Relaxed structures: KGa6

In KGa6, every K atom was replaced by Sr or Cs. Each began in the structure of KGa6, and the atoms and the lattice relaxed within its symmetry.

KGa6 (Pm-3m), unstable to distortion according to a learned potential, relaxed in vdW-DF2 (VASP):
{"group": "Pm-3m", "cell": {"a": 6.33}, "sites": [["Ga", "6f", 0.1952, 0.5, 0.5], ["K", "1a", 0, 0, 0]]}

SrGa6 (Pm-3m), unstable to distortion according to a learned potential, relaxed in r2SCAN (our DFT code):
{"group": "Pm-3m", "cell": {"a": 5.892}, "sites": [["Ga", "6f", 0.196, 0.5, 0.5], ["Sr", "1a", 0, 0, 0]]}

SrGa6 (Pm-3m), unstable to distortion according to a learned potential, relaxed in PBEsol (our DFT code):
{"group": "Pm-3m", "cell": {"a": 5.892}, "sites": [["Ga", "6f", 0.1956, 0.5, 0.5], ["Sr", "1a", 0, 0, 0]]}

SrGa6 (Pm-3m), unstable to distortion according to a learned potential, relaxed in LDA (GPAW):
{"group": "Pm-3m", "cell": {"a": 5.86}, "sites": [["Ga", "6f", 0.1952, 0.5, 0.5], ["Sr", "1a", 0, 0, 0]]}

SrGa6 (Pm-3m), unstable to distortion according to a learned potential, relaxed in vdW-DF2 (VASP):
{"group": "Pm-3m", "cell": {"a": 6.214}, "sites": [["Ga", "6f", 0.195, 0.5, 0.5], ["Sr", "1a", 0, 0, 0]]}

CsGa6 (Pm-3m), unstable to distortion according to a learned potential, relaxed in PBEsol (our DFT code):
{"group": "Pm-3m", "cell": {"a": 5.995}, "sites": [["Cs", "1a", 0, 0, 0], ["Ga", "6f", 0.1961, 0.5, 0.5]]}

CsGa6 (Pm-3m), unstable to distortion according to a learned potential, relaxed in LDA (GPAW):
{"group": "Pm-3m", "cell": {"a": 5.952}, "sites": [["Cs", "1a", 0, 0, 0], ["Ga", "6f", 0.1956, 0.5, 0.5]]}

CsGa6 (Pm-3m), unstable to distortion according to a learned potential, relaxed in vdW-DF2 (VASP):
{"group": "Pm-3m", "cell": {"a": 6.358}, "sites": [["Cs", "1a", 0, 0, 0], ["Ga", "6f", 0.1956, 0.5, 0.5]]}

SrGa6 (Pm-3m), held on the lattice of KGa6, relaxed in r2SCAN (our DFT code):
{"group": "Pm-3m", "cell": {"a": 5.982}, "sites": [["Ga", "6f", 0.1966, 0.5, 0.5], ["Sr", "1a", 0, 0, 0]]}

SrGa6 (Pm-3m), held on the lattice of KGa6, relaxed in PBEsol (our DFT code):
{"group": "Pm-3m", "cell": {"a": 5.981}, "sites": [["Ga", "6f", 0.1961, 0.5, 0.5], ["Sr", "1a", 0, 0, 0]]}

SrGa6 (Pm-3m), held on the lattice of KGa6, relaxed in LDA (GPAW):
{"group": "Pm-3m", "cell": {"a": 5.94}, "sites": [["Ga", "6f", 0.1957, 0.5, 0.5], ["Sr", "1a", 0, 0, 0]]}

SrGa6 (Pm-3m), held on the lattice of KGa6, relaxed in vdW-DF2 (VASP):
{"group": "Pm-3m", "cell": {"a": 6.334}, "sites": [["Ga", "6f", 0.1954, 0.5, 0.5], ["Sr", "1a", 0, 0, 0]]}
